Relaxed structures: RuB2

In RuB2, one Ru atom in 16 was replaced by Co, Pd or Ag. All runs used one cell of 48 atoms, in which the atoms and the lattice relaxed.

Co substituting for Ru in RuB2 (Pmmn), 1 in 16, relaxed in PBEsol:
{"group": "Imm2", "cell": {"a": 9.216, "b": 11.395, "c": 8.017}, "sites": [["B", "4c", 0.093, 0, 0.6722], ["B", "4c", 0.0974, 0, 0.1851], ["B", "4c", 0.0984, 0.5, 0.682], ["B", "4c", 0.0991, 0.5, 0.1824], ["B", "8e", 0.0986, 0.2499, 0.1825], ["B", "8e", 0.099, 0.2499, 0.682], ["B", "8e", 0.1484, 0.1224, 0.3206], ["B", "8e", 0.151, 0.1232, 0.817], ["B", "8e", 0.1526, 0.3752, 0.3197], ["B", "8e", 0.1529, 0.3749, 0.8189], ["Co", "2a", 0, 0, 0.412], ["Ru", "2a", 0, 0, 0.9252], ["Ru", "2b", 0, 0.5, 0.4253], ["Ru", "2b", 0, 0.5, 0.9262], ["Ru", "4d", 0, 0.2497, 0.9252], ["Ru", "4d", 0, 0.2516, 0.4263], ["Ru", "8e", 0.2491, 0.1247, 0.0757], ["Ru", "8e", 0.2494, 0.3746, 0.0748]]}

Co substituting for Ru in RuB2 (Pmmn), 1 in 16, relaxed in r2SCAN:
{"group": "Imm2", "cell": {"a": 9.249, "b": 11.471, "c": 8.047}, "sites": [["B", "4c", 0.0925, 0, 0.6725], ["B", "4c", 0.0975, 0, 0.1857], ["B", "4c", 0.0984, 0.5, 0.682], ["B", "4c", 0.0991, 0.5, 0.1824], ["B", "8e", 0.0985, 0.2499, 0.1824], ["B", "8e", 0.0989, 0.2499, 0.682], ["B", "8e", 0.1484, 0.1226, 0.3205], ["B", "8e", 0.151, 0.1232, 0.8171], ["B", "8e", 0.1527, 0.3753, 0.3196], ["B", "8e", 0.153, 0.3749, 0.819], ["Co", "2a", 0, 0, 0.41], ["Ru", "2a", 0, 0, 0.9248], ["Ru", "2b", 0, 0.5, 0.4243], ["Ru", "2b", 0, 0.5, 0.9252], ["Ru", "4d", 0, 0.2497, 0.9242], ["Ru", "4d", 0, 0.252, 0.4253], ["Ru", "8e", 0.2492, 0.1247, 0.0766], ["Ru", "8e", 0.2495, 0.3747, 0.0757]]}

Pd substituting for Ru in RuB2 (Pmmn), 1 in 16, relaxed in PBEsol:
{"group": "Imm2", "cell": {"a": 9.265, "b": 11.421, "c": 8.056}, "sites": [["B", "4c", 0.097, 0, 0.683], ["B", "4c", 0.0974, 0.5, 0.6816], ["B", "4c", 0.0983, 0.5, 0.1821], ["B", "4c", 0.0993, 0, 0.177], ["B", "8e", 0.0978, 0.25, 0.1814], ["B", "8e", 0.0979, 0.2495, 0.6813], ["B", "8e", 0.1515, 0.3749, 0.819], ["B", "8e", 0.1523, 0.3752, 0.3195], ["B", "8e", 0.1527, 0.1244, 0.8181], ["B", "8e", 0.1547, 0.127, 0.3173], ["Pd", "2a", 0, 0, 0.4251], ["Ru", "2a", 0, 0, 0.9249], ["Ru", "2b", 0, 0.5, 0.4242], ["Ru", "2b", 0, 0.5, 0.9258], ["Ru", "4d", 0, 0.2492, 0.9242], ["Ru", "4d", 0, 0.2529, 0.4246], ["Ru", "8e", 0.2484, 0.3746, 0.0764], ["Ru", "8e", 0.2488, 0.3747, 0.5757]]}

Pd substituting for Ru in RuB2 (Pmmn), 1 in 16, relaxed in r2SCAN:
{"group": "Imm2", "cell": {"a": 9.297, "b": 11.5, "c": 8.087}, "sites": [["B", "4c", 0.0966, 0, 0.6834], ["B", "4c", 0.0973, 0.5, 0.6816], ["B", "4c", 0.0982, 0.5, 0.182], ["B", "4c", 0.0993, 0, 0.1771], ["B", "8e", 0.0977, 0.2502, 0.1814], ["B", "8e", 0.0977, 0.2495, 0.6812], ["B", "8e", 0.1516, 0.3749, 0.819], ["B", "8e", 0.1524, 0.3753, 0.3194], ["B", "8e", 0.1528, 0.1245, 0.8182], ["B", "8e", 0.1549, 0.1276, 0.3173], ["Pd", "2a", 0, 0, 0.4237], ["Ru", "2a", 0, 0, 0.9242], ["Ru", "2b", 0, 0.5, 0.4231], ["Ru", "2b", 0, 0.5, 0.9247], ["Ru", "4d", 0, 0.2493, 0.9231], ["Ru", "4d", 0, 0.2534, 0.4236], ["Ru", "8e", 0.2487, 0.3747, 0.0774], ["Ru", "8e", 0.2488, 0.3747, 0.5768]]}

Ag substituting for Ru in RuB2 (Pmmn), 1 in 16, relaxed in PBEsol:
{"group": "Imm2", "cell": {"a": 9.283, "b": 11.412, "c": 8.079}, "sites": [["Ag", "2a", 0, 0, 0.4364], ["B", "4c", 0.0968, 0, 0.6897], ["B", "4c", 0.0972, 0.5, 0.6814], ["B", "4c", 0.0981, 0.5, 0.1823], ["B", "4c", 0.1022, 0, 0.1779], ["B", "8e", 0.0978, 0.2489, 0.1807], ["B", "8e", 0.0979, 0.2484, 0.6807], ["B", "8e", 0.1512, 0.3745, 0.8189], ["B", "8e", 0.1516, 0.3748, 0.3192], ["B", "8e", 0.1533, 0.1241, 0.818], ["B", "8e", 0.1569, 0.1259, 0.314], ["Ru", "2a", 0, 0, 0.9298], ["Ru", "2b", 0, 0.5, 0.4243], ["Ru", "2b", 0, 0.5, 0.9256], ["Ru", "4d", 0, 0.2496, 0.924], ["Ru", "4d", 0, 0.2523, 0.4229], ["Ru", "8e", 0.2462, 0.3742, 0.0766], ["Ru", "8e", 0.2466, 0.3749, 0.5739]]}

Ag substituting for Ru in RuB2 (Pmmn), 1 in 16, relaxed in r2SCAN:
{"group": "Imm2", "cell": {"a": 9.318, "b": 11.487, "c": 8.112}, "sites": [["Ag", "2a", 0, 0, 0.4358], ["B", "4c", 0.096, 0, 0.6902], ["B", "4c", 0.097, 0.5, 0.6812], ["B", "4c", 0.0979, 0.5, 0.1823], ["B", "4c", 0.1026, 0, 0.178], ["B", "8e", 0.0976, 0.2484, 0.6806], ["B", "8e", 0.0977, 0.2491, 0.1807], ["B", "8e", 0.1514, 0.3745, 0.8188], ["B", "8e", 0.1518, 0.3748, 0.3192], ["B", "8e", 0.1534, 0.124, 0.8181], ["B", "8e", 0.1574, 0.1262, 0.3136], ["Ru", "2a", 0, 0, 0.9295], ["Ru", "2b", 0, 0.5, 0.4232], ["Ru", "2b", 0, 0.5, 0.9245], ["Ru", "4d", 0, 0.2497, 0.9231], ["Ru", "4d", 0, 0.2525, 0.4218], ["Ru", "8e", 0.2464, 0.3742, 0.0778], ["Ru", "8e", 0.2464, 0.3748, 0.5747]]}
